Relaxed structures: Si2SSe3

The amount of Sb in Si2SSe3 was varied, by putting it in place of one Si atom in cells of 36, 24 and 12 atoms. In each cell the atoms and the lattice relaxed.

Si2SSe3 (Cm), relaxed in r2SCAN+D3(BJ):
{"group": "Cm", "cell": {"a": 11.351, "b": 5.751, "c": 5.807, "beta": 120.52}, "sites": [["S", "2a", 0.1127, 0, 0.3131], ["Se", "2a", 0.1268, 0.5, 0.9134], ["Se", "2a", 0.3763, 0.5, 0.6538], ["Se", "2a", 0.3783, 0, 0.1011], ["Si", "4b", 0.0002, 0.2467, 0.0009]]}

Si2SSe3 (Cm), relaxed in HSE06+D3(BJ):
{"group": "Cm", "cell": {"a": 11.111, "b": 5.712, "c": 5.585, "beta": 119.95}, "sites": [["S", "2a", 0.3857, 0.5, 0.6769], ["Se", "2a", 0.1239, 0.5, 0.8937], ["Se", "2a", 0.1248, 0, 0.3557], ["Se", "2a", 0.3717, 0, 0.0933], ["Si", "4b", 0.4997, 0.2531, 0.9987]]}

Sb substituting for Si in Si2SSe3 (Cm), 8.33% Sb, spin-polarized, relaxed in r2SCAN+D3(BJ):
36
Lattice="2.9321 8.5655 4.7139 -3.1471 8.9472 -5.2847 -11.6049 0.1251 -0.3382" pbc="T T T"
Se -10.574 9.134 -5.025
S -2.691 8.891 -3.72
Se -12.043 11.78 -2.457
Se -6.425 8.863 -2.232
Se -12.141 5.744 -1.953
Se -9.989 14.661 -1.111
Se -9.91 2.794 -0.962
Se -4.285 11.825 -1.038
Se -10.115 8.886 -0.866
Se -4.209 6.083 -0.805
Si -11.742 16.076 -0.8
Si -5.977 16.212 -0.781
Si -11.69 13.207 -0.715
Si -5.969 13.328 -0.704
Si -5.994 10.376 -0.58
Si -5.968 7.497 -0.46
Si -11.594 1.362 -0.42
Si -5.842 4.544 -0.378
Si -5.78 1.667 -0.322
Si -11.562 4.232 -0.349
Si -0.196 10.282 -0.326
Se -7.662 11.886 -0.186
Se -2.131 9.157 0.036
Se -7.575 5.967 0.074
Se -1.807 14.506 0.063
Se -1.692 2.663 0.355
Sb -0.34 7.189 0.396
S -5.598 14.814 0.799
S -5.638 9.003 1.029
S -5.373 3.144 1.178
S 0.27 11.71 1.206
S 0.625 5.213 1.698
Se -9.072 8.402 2.663
Se -3.312 11.627 2.651
Se -3.244 5.78 2.818
Se -1.148 8.737 4.023

Sb substituting for Si in Si2SSe3 (Cm), 8.33% Sb, spin-polarized, relaxed in rVV10:
36
Lattice="2.901 8.6561 4.5852 -3.1198 9.1523 -5.3375 -11.5138 0.1347 -0.3243" pbc="T T T"
Se -10.534 9.363 -5.061
S -2.678 9.119 -3.761
Se -11.972 11.977 -2.594
Se -6.387 9.011 -2.347
Se -12.031 5.843 -2.022
Se -4.212 12.032 -1.16
Se -9.875 14.909 -1.233
Se -9.802 2.814 -1.019
Se -9.964 9.06 -0.985
Si -11.663 16.345 -0.932
Si -5.937 16.5 -0.931
Se -4.137 6.208 -0.84
Si -11.604 13.427 -0.823
Si -5.921 13.571 -0.829
Si -5.956 10.566 -0.68
Si -5.935 7.641 -0.525
Si -11.521 1.379 -0.443
Si -11.472 4.297 -0.398
Si -5.8 4.639 -0.412
Si -0.184 10.442 -0.445
Si -5.739 1.715 -0.326
Se -7.648 12.112 -0.29
Se -2.148 9.303 -0.054
Se -7.568 6.086 0.025
Se -1.84 14.743 -0.046
Se -1.737 2.701 0.288
Sb -0.296 7.309 0.365
S -5.563 15.095 0.681
S -5.613 9.187 0.964
S 0.284 11.904 1.097
S -5.338 3.23 1.179
S 0.644 5.226 1.678
Se -9.023 8.44 2.519
Se -3.289 11.772 2.47
Se -3.224 5.825 2.7
Se -1.105 8.845 3.913

Sb substituting for Si in Si2SSe3 (Cm), 8.33% Sb, spin-polarized, relaxed in HSE06+D3(BJ):
36
Lattice="2.8886 8.4999 4.586 -3.1176 8.8764 -5.1263 -11.3373 0.1338 -0.4061" pbc="T T T"
Se -10.411 9.053 -4.916
S -2.673 8.844 -3.565
Se -11.793 11.712 -2.5
Se -6.298 8.784 -2.236
Se -11.863 5.745 -2.015
Se -9.745 14.576 -1.154
Se -9.655 2.8 -1.028
Se -4.158 11.723 -1.046
Se -9.854 8.828 -0.934
Se -4.076 6.033 -0.814
Si -11.438 13.123 -0.76
Si -11.498 15.974 -0.834
Si -5.856 16.077 -0.781
Si -5.838 13.213 -0.709
Si -5.865 10.287 -0.59
Si -11.338 1.382 -0.492
Si -5.835 7.428 -0.47
Si -5.645 1.644 -0.354
Si -11.304 4.232 -0.423
Si -5.704 4.502 -0.393
Si -0.196 10.205 -0.316
Se -7.533 11.785 -0.209
Se -7.437 5.906 0.054
Se -2.126 9.085 0.05
Se -1.824 14.397 0.086
Se -1.702 2.667 0.332
Sb -0.341 7.149 0.409
S -5.478 14.689 0.797
S -5.507 8.924 1.017
S -5.233 3.103 1.152
S 0.27 11.619 1.218
S 0.602 5.187 1.7
Se -8.861 8.357 2.475
Se -3.22 11.538 2.506
Se -3.146 5.727 2.662
Se -1.058 8.66 3.868

Sb substituting for Si in Si2SSe3 (Cm), 12.5% Sb, spin-polarized, relaxed in r2SCAN+D3(BJ):
24
Lattice="-2.819 6.0126 5.0243 -2.726 -5.7256 4.7342 11.519 -0.0905 0.2718" pbc="T T T"
Se 4.157 -0.195 0.631
S 0.432 -0.003 1.54
Se 8.306 0.132 3.463
Se 2.597 3.061 3.468
Se -1.04 -2.685 4.447
Se -1.108 3.145 4.479
Sb 2.507 -1.413 4.617
Se 4.548 0.145 4.614
Si 3.1 -4.468 4.803
Si -2.699 -4.224 4.794
Si -2.771 -1.241 4.881
Si -2.782 1.646 4.922
Si -2.777 4.617 4.963
Si 2.948 1.648 5.224
Si 3.072 4.426 5.21
Se 7.119 -2.877 5.577
Se 7.069 3.038 5.695
Se 1.086 0.511 5.897
S 3.265 -2.987 6.32
S -2.43 0.174 6.451
S 3.543 3.019 6.745
Se -0.043 2.605 7.833
Se 5.598 0.321 8.32
Se 2.062 0.149 9.616

Sb substituting for Si in Si2SSe3 (Cm), 12.5% Sb, spin-polarized, relaxed in rVV10:
24
Lattice="-2.8126 6.1957 5.1009 -2.7124 -5.7406 4.6199 11.4457 -0.0948 0.2513" pbc="T T T"
Se 4.096 -0.24 0.672
S 0.434 -0.014 1.554
Se 8.235 0.255 3.396
Se 2.593 3.22 3.453
Se -1.005 -2.625 4.369
Se -1.069 3.302 4.484
Sb 2.484 -1.366 4.556
Se 4.575 0.229 4.583
Si 3.066 -4.48 4.736
Si -2.687 -4.201 4.704
Si -2.766 -1.165 4.84
Si -2.773 1.77 4.926
Si -2.764 4.792 5.009
Si 2.938 1.744 5.207
Si 3.049 4.564 5.264
Se 7.026 -2.844 5.496
Se 6.981 3.178 5.713
Se 1.018 0.604 5.843
S 3.254 -2.994 6.277
S -2.425 0.248 6.451
S 3.52 3.102 6.783
Se -0.122 2.776 7.808
Se 5.545 0.531 8.232
Se 2.074 0.309 9.574

Sb substituting for Si in Si2SSe3 (Cm), 25% Sb, spin-polarized, relaxed in r2SCAN+D3(BJ):
12
Lattice="0.0765 -5.9886 -0.5019 5.6037 2.8782 0.1271 -0.2553 3.8569 10.4454" pbc="T T T"
Si 0.079 -4.443 -0.304
Si 0.042 -1.408 -0.045
Se 4.054 -0.119 0.568
S 0.452 -0.05 1.586
Se 2.464 -3.163 2.709
Sb 2.532 -1.111 4.423
Se 4.553 0.473 4.883
Si 2.728 1.814 5.218
Se 0.963 0.492 5.787
S 2.902 3.295 6.72
Se 4.995 0.946 8.471
Se 1.41 1.004 9.664

Sb substituting for Si in Si2SSe3 (Cm), 25% Sb, spin-polarized, relaxed in rVV10:
12
Lattice="0.1106 -6.098 -0.5028 5.4847 2.9072 0.01 -0.4842 3.9264 10.4574" pbc="T T T"
Si 0.155 -4.494 -0.341
Si 0.095 -1.41 -0.084
Se 3.98 -0.13 0.441
S 0.467 -0.023 1.571
Se 2.501 -3.294 2.646
Sb 2.182 -1.189 4.39
Se 4.325 0.371 4.811
Si 2.54 1.818 5.224
Se 0.705 0.564 5.839
S 2.652 3.329 6.741
Se 4.765 0.964 8.29
Se 1.274 1.059 9.621

Sb substituting for Si in Si2SSe3 (Cm), 25% Sb, spin-polarized, relaxed in HSE06+D3(BJ):
12
Lattice="0.0696 -5.9383 -0.4665 5.4673 2.8561 0.1491 -0.183 3.7956 10.0605" pbc="T T T"
Si 0.062 -4.409 -0.267
Si 0.026 -1.402 -0.023
Se 3.902 -0.117 0.61
S 0.431 -0.046 1.599
Se 2.404 -3.165 2.58
Sb 2.519 -1.109 4.254
Se 4.532 0.461 4.695
Si 2.712 1.791 5.051
Se 0.953 0.468 5.605
S 2.887 3.281 6.534
Se 4.927 0.898 8.156
Se 1.455 0.962 9.289
